Relaxed structures: AsS

The crystal structure of AsS was changed from P21/c to wurtzite, C2/c or NiAs type. The composition was held, and the atoms and the lattice relaxed within each structure's symmetry.

AsS (P63mc), unstable to distortion according to a learned potential, relaxed in r2SCAN+D3(BJ) (VASP):
{"group": "P6_3mc", "cell": {"a": 4.684, "c": 5.123}, "sites": [["As", "2b", "1/3", "2/3", 0.9713], ["S", "2b", "1/3", "2/3", 0.4047]]}
